Relaxed structures: Zr2Fe3Ge

One point defect at a time was put into Zr2Fe3Ge: Zr-on-Fe antisite; Zr vacancy. The perfect cell has 36 atoms. Its lattice was held, and the atoms relaxed.

Zr2Fe3Ge (P63/mmc), spin-polarized, relaxed in r2SCAN:
{"group": "P6_3/mmc", "cell": {"a": 5.014, "c": 8.307}, "sites": [["Fe", "6h", 0.1714, 0.3428, 0.75], ["Ge", "2a", 0, 0, 0], ["Zr", "4f", "1/3", "2/3", 0.0644]]}

Zr2Fe3Ge (P63/mmc), spin-polarized, relaxed in PBEsol:
{"group": "P6_3/mmc", "cell": {"a": 4.949, "c": 8.046}, "sites": [["Fe", "6h", 0.1728, 0.3456, 0.75], ["Ge", "2a", 0, 0, 0], ["Zr", "4f", "1/3", "2/3", 0.0659]]}

A neutral Zr-on-Fe antisite in Zr2Fe3Ge (P63/mmc), 36-atom cell, spin-polarized, relaxed in r2SCAN:
{"group": "Amm2", "cell": {"a": 8.307, "b": 15.042, "c": 8.685}, "sites": [["Fe", "2b", 0.5, 0, 0.5057], ["Fe", "4d", 0, 0.0842, 0.9074], ["Fe", "4d", 0, 0.0873, 0.4266], ["Fe", "4d", 0, 0.1685, 0.662], ["Fe", "4d", 0, 0.248, 0.4186], ["Fe", "4e", 0.5, 0.0813, 0.7466], ["Fe", "4e", 0.5, 0.0872, 0.2475], ["Fe", "4e", 0.5, 0.1677, 0.005], ["Fe", "4e", 0.5, 0.248, 0.2483], ["Ge", "4c", 0.2585, 0, 0.3394], ["Ge", "8f", 0.2514, 0.1663, 0.8345], ["Zr", "2a", 0, 0, 0.1557], ["Zr", "4c", 0.1851, 0, 0.6685], ["Zr", "4c", 0.3228, 0, 0.9961], ["Zr", "8f", 0.1901, 0.171, 0.1664], ["Zr", "8f", 0.315, 0.166, 0.5008]]}

A neutral Zr-on-Fe antisite in Zr2Fe3Ge (P63/mmc), 36-atom cell, spin-polarized, relaxed in PBEsol:
{"group": "Amm2", "cell": {"a": 8.046, "b": 14.846, "c": 8.572}, "sites": [["Fe", "2b", 0.5, 0, 0.509], ["Fe", "4d", 0, 0.0843, 0.908], ["Fe", "4d", 0, 0.0873, 0.4251], ["Fe", "4d", 0, 0.1689, 0.6597], ["Fe", "4d", 0, 0.2472, 0.4187], ["Fe", "4e", 0.5, 0.0811, 0.7464], ["Fe", "4e", 0.5, 0.0878, 0.2465], ["Fe", "4e", 0.5, 0.1681, 0.0062], ["Fe", "4e", 0.5, 0.2472, 0.248], ["Ge", "4c", 0.2597, 0, 0.3415], ["Ge", "8f", 0.2515, 0.1662, 0.8348], ["Zr", "2a", 0, 0, 0.1513], ["Zr", "4c", 0.1836, 0, 0.6686], ["Zr", "4c", 0.3248, 0, 0.9956], ["Zr", "8f", 0.1897, 0.1714, 0.1668], ["Zr", "8f", 0.3162, 0.1659, 0.5012]]}

A neutral Zr vacancy in Zr2Fe3Ge (P63/mmc), 36-atom cell, spin-polarized, relaxed in r2SCAN:
{"group": "P31m", "cell": {"a": 8.685, "c": 8.307}, "sites": [["Fe", "3c", 0, 0.1636, 0.2563], ["Fe", "3c", 0, 0.5082, 0.7472], ["Fe", "6d", 0.1647, 0.8286, 0.751], ["Fe", "6d", 0.1707, 0.5068, 0.2495], ["Ge", "3c", 0, 0.3352, 0.501], ["Ge", "3c", 0, 0.346, 0.9999], ["Zr", "1a", 0, 0, 0.5892], ["Zr", "2b", "1/3", "2/3", 0.563], ["Zr", "2b", "1/3", "2/3", 0.9406], ["Zr", "3c", 0, 0.6707, 0.432], ["Zr", "3c", 0, 0.7028, 0.0523]]}

A neutral Zr vacancy in Zr2Fe3Ge (P63/mmc), 36-atom cell, spin-polarized, relaxed in PBEsol:
{"group": "P31m", "cell": {"a": 8.572, "c": 8.046}, "sites": [["Fe", "3c", 0, 0.1605, 0.2568], ["Fe", "3c", 0, 0.5092, 0.7479], ["Fe", "6d", 0.1645, 0.8262, 0.7496], ["Fe", "6d", 0.1719, 0.508, 0.2491], ["Ge", "3c", 0, 0.3344, 0.5003], ["Ge", "3c", 0, 0.3434, 0.9993], ["Zr", "1a", 0, 0, 0.6005], ["Zr", "2b", "1/3", "2/3", 0.5668], ["Zr", "2b", "1/3", "2/3", 0.9409], ["Zr", "3c", 0, 0.6701, 0.4289], ["Zr", "3c", 0, 0.7016, 0.0527]]}
